Relaxed structures: Ti3Ta3Al2C4

The amount of Ag in Ti3Ta3Al2C4 was varied, by putting it in place of one Ti atom (site 3 of 3) in cells of 48 and 24 atoms. In each cell the atoms and the lattice relaxed.

Ti3Ta3Al2C4 (P3m1), relaxed in r2SCAN+D3(BJ)-ATM:
{"group": "P3m1", "cell": {"a": 3.097, "c": 18.652}, "sites": [["Al", "1a", 0, 0, 0.2495], ["Al", "1a", 0, 0, 0.7525], ["C", "1b", "1/3", "2/3", 0.0721], ["C", "1b", "1/3", "2/3", 0.4268], ["C", "1c", "2/3", "1/3", 0.5687], ["C", "1c", "2/3", "1/3", 0.9294], ["Ta", "1a", 0, 0, 0.0005], ["Ta", "1a", 0, 0, 0.4987], ["Ta", "1b", "1/3", "2/3", 0.6329], ["Ti", "1b", "1/3", "2/3", 0.8709], ["Ti", "1c", "2/3", "1/3", 0.1303], ["Ti", "1c", "2/3", "1/3", 0.3678]]}

Ag substituting for Ti (site 3 of 3) in Ti3Ta3Al2C4 (P3m1), 8.33% Ag, relaxed in r2SCAN:
{"group": "P3m1", "cell": {"a": 6.211, "c": 18.824}, "sites": [["Ag", "1a", 0, 0, 0.1583], ["Al", "1c", "2/3", "1/3", 0.2501], ["Al", "1c", "2/3", "1/3", 0.7517], ["Al", "3d", 0.1671, 0.3342, 0.7518], ["Al", "3d", 0.179, 0.3579, 0.2517], ["C", "1a", 0, 0, 0.5691], ["C", "1a", 0, 0, 0.9288], ["C", "1b", "1/3", "2/3", 0.0698], ["C", "1b", "1/3", "2/3", 0.4286], ["C", "3d", 0.0002, 0.5001, 0.9279], ["C", "3d", 0.3328, 0.1664, 0.4281], ["C", "3d", 0.3414, 0.1707, 0.0675], ["C", "3d", 0.5, 0, 0.569], ["Ta", "1b", "1/3", "2/3", 0.6327], ["Ta", "1c", "2/3", "1/3", 0.499], ["Ta", "1c", "2/3", "1/3", 0.9958], ["Ta", "3d", 0.165, 0.3299, 0.9992], ["Ta", "3d", 0.1667, 0.3334, 0.4995], ["Ta", "3d", 0.3335, 0.1668, 0.6326], ["Ti", "1a", 0, 0, 0.3701], ["Ti", "1b", "1/3", "2/3", 0.8702], ["Ti", "3d", 0.0007, 0.5004, 0.3693], ["Ti", "3d", 0.3317, 0.1658, 0.8695], ["Ti", "3d", 0.5019, 0.0038, 0.126]]}

Ag substituting for Ti (site 3 of 3) in Ti3Ta3Al2C4 (P3m1), 8.33% Ag, relaxed in PBEsol:
{"group": "P3m1", "cell": {"a": 6.181, "c": 18.695}, "sites": [["Ag", "1a", 0, 0, 0.1549], ["Al", "1c", "2/3", "1/3", 0.2499], ["Al", "1c", "2/3", "1/3", 0.7521], ["Al", "3d", 0.1672, 0.3344, 0.7523], ["Al", "3d", 0.1772, 0.3545, 0.2516], ["C", "1a", 0, 0, 0.5689], ["C", "1a", 0, 0, 0.9288], ["C", "1b", "1/3", "2/3", 0.0702], ["C", "1b", "1/3", "2/3", 0.428], ["C", "3d", 0.3329, 0.1665, 0.4277], ["C", "3d", 0.34, 0.17, 0.0683], ["C", "3d", 0.5, 0, 0.5689], ["C", "3d", 0.5001, 0.0001, 0.928], ["Ta", "1b", "1/3", "2/3", 0.6325], ["Ta", "1c", "2/3", "1/3", 0.4987], ["Ta", "1c", "2/3", "1/3", 0.9962], ["Ta", "3d", 0.1653, 0.3307, 0.9994], ["Ta", "3d", 0.1667, 0.3335, 0.4991], ["Ta", "3d", 0.3335, 0.1668, 0.6324], ["Ti", "1a", 0, 0, 0.3701], ["Ti", "1b", "1/3", "2/3", 0.8706], ["Ti", "3d", 0.0004, 0.5002, 0.3692], ["Ti", "3d", 0.3317, 0.1659, 0.8699], ["Ti", "3d", 0.5018, 0.0037, 0.1263]]}

Ag substituting for Ti (site 3 of 3) in Ti3Ta3Al2C4 (P3m1), 8.33% Ag, relaxed in r2SCAN+D3(BJ)-ATM:
{"group": "P3m1", "cell": {"a": 6.194, "c": 18.761}, "sites": [["Ag", "1a", 0, 0, 0.158], ["Al", "1c", "2/3", "1/3", 0.25], ["Al", "1c", "2/3", "1/3", 0.7519], ["Al", "3d", 0.1671, 0.3342, 0.752], ["Al", "3d", 0.1789, 0.3578, 0.2516], ["C", "1a", 0, 0, 0.5691], ["C", "1a", 0, 0, 0.9287], ["C", "1b", "1/3", "2/3", 0.07], ["C", "1b", "1/3", "2/3", 0.4283], ["C", "3d", 0.0002, 0.5001, 0.9278], ["C", "3d", 0.3328, 0.1664, 0.4278], ["C", "3d", 0.3412, 0.1706, 0.0678], ["C", "3d", 0.5, 0, 0.569], ["Ta", "1b", "1/3", "2/3", 0.633], ["Ta", "1c", "2/3", "1/3", 0.4989], ["Ta", "1c", "2/3", "1/3", 0.996], ["Ta", "3d", 0.165, 0.33, 0.9993], ["Ta", "3d", 0.1667, 0.3334, 0.4993], ["Ta", "3d", 0.3335, 0.1668, 0.6328], ["Ti", "1a", 0, 0, 0.3697], ["Ti", "1b", "1/3", "2/3", 0.87], ["Ti", "3d", 0.0007, 0.5004, 0.3689], ["Ti", "3d", 0.3317, 0.1659, 0.8693], ["Ti", "3d", 0.5018, 0.0036, 0.1265]]}

Ag substituting for Ti (site 3 of 3) in Ti3Ta3Al2C4 (P3m1), 16.7% Ag, relaxed in r2SCAN:
24
Lattice="3.1134 0 0 -1.5567 2.6963 0 0 0 37.5462" pbc="T T T"
Ta 0 0 0.029
C 0 1.798 1.111
Ag 1.557 0.899 2.772
Al 0 0 4.78
Ti 1.557 0.899 6.969
C 0 1.798 8.075
Ta 0 0 9.408
C 1.557 0.899 10.717
Ta 0 1.798 11.916
Al 0 0 14.15
Ti 0 1.798 16.369
C 1.557 0.899 17.459
Ta 0 0 18.781
C 0 1.798 20.113
Ti 1.557 0.899 21.198
Al 0 0 23.431
Ti 1.557 0.899 25.651
C 0 1.798 26.748
Ta 0 0 28.09
C 1.557 0.899 29.398
Ta 0 1.798 30.587
Al 0 0 32.835
Ti 0 1.798 35.056
C 1.557 0.899 36.138

Ag substituting for Ti (site 3 of 3) in Ti3Ta3Al2C4 (P3m1), 16.7% Ag, relaxed in PBEsol:
24
Lattice="3.0995 0 0 -1.5497 2.6842 0 0 0 37.2261" pbc="T T T"
Ta 0 0 0.038
C 0 1.789 1.16
Ag 1.55 0.895 2.723
Al 0 0 4.71
Ti 1.55 0.895 6.883
C 0 1.789 7.973
Ta 0 0 9.299
C 1.55 0.895 10.604
Ta 0 1.789 11.79
Al 0 0 14.023
Ti 0 1.789 16.228
C 1.55 0.895 17.302
Ta 0 0 18.618
C 0 1.789 19.943
Ti 1.55 0.895 21.012
Al 0 0 23.233
Ti 1.55 0.895 25.441
C 0 1.789 26.523
Ta 0 0 27.858
C 1.55 0.895 29.161
Ta 0 1.789 30.34
Al 0 0 32.586
Ti 0 1.789 34.785
C 1.55 0.895 35.867

Ag substituting for Ti (site 3 of 3) in Ti3Ta3Al2C4 (P3m1), 16.7% Ag, relaxed in r2SCAN+D3(BJ)-ATM:
24
Lattice="3.1051 0 0 -1.5526 2.6891 0 0 0 37.422" pbc="T T T"
Ta 0 0 0.031
C 0 1.793 1.118
Ag 1.553 0.896 2.763
Al 0 0 4.759
Ti 1.553 0.896 6.936
C 0 1.793 8.041
Ta 0 0 9.372
C 1.553 0.896 10.68
Ta 0 1.793 11.879
Al 0 0 14.104
Ti 0 1.793 16.309
C 1.553 0.896 17.398
Ta 0 0 18.719
C 0 1.793 20.05
Ti 1.553 0.896 21.135
Al 0 0 23.354
Ti 1.553 0.896 25.56
C 0 1.793 26.657
Ta 0 0 27.997
C 1.553 0.896 29.303
Ta 0 1.793 30.493
Al 0 0 32.732
Ti 0 1.793 34.938
C 1.553 0.896 36.022
